Trigonal In5Ga2NAs6 from first principles

In5Ga2NAs6 was modelled from In5Ga2PAs6 (R3m; itself made from InAs by substitution) by replacing P by N.

PBEsol: plane-wave DFT (VASP), gave the structure
PET-OMAD-S: machine-learned potential, relaxed for itself

Computing times, on virtual CPUs of a shared server
Method | k-points | One run
PBEsol (VASP) | 7×7×7 | 4.3 min on 12 CPUs
PET-OMAD-S | n/a | under 1 s on 1 CPU
One run is the wall time to compute the 14-atom cell from scratch, at fixed geometry with those k-points, plus any analysis of its bands, orbitals and charges, which differs between methods.

data_In5Ga2NAs6
_symmetry_space_group_name_H-M 'R3m'
_symmetry_Int_Tables_number 160
_cell_length_a 4.109
_cell_length_b 4.109
_cell_length_c 70.945
_cell_angle_alpha 90
_cell_angle_beta 90
_cell_angle_gamma 120
loop_
_atom_site_label
_atom_site_fract_x
_atom_site_fract_y
_atom_site_fract_z
N1 0 0 0.5721
Ga1 0 0 0.7481
Ga2 0 0 0.0358
As1 0 0 0.0014
As2 0 0 0.2838
As3 0 0 0.8612
As4 0 0 0.1436
As5 0 0 0.4257
As6 0 0 0.7134
In1 0 0 0.3205
In2 0 0 0.6025
In3 0 0 0.8984
In4 0 0 0.1806
In5 0 0 0.4628

Ga has 4 As at 2.44 to 2.50 Å.

At 0 K, PET-OMAD-S finds no imaginary vibration in a supercell of 56 atoms.

Formation energy (eV/atom): PBEsol gives −0.097, PET-OMAD-S gives −0.099
Volume per atom (Å³): PBEsol gives 24.70, PET-OMAD-S gives 24.73
Bulk modulus (GPa): PET-OMAD-S gives 60

It has no band gap in PBEsol.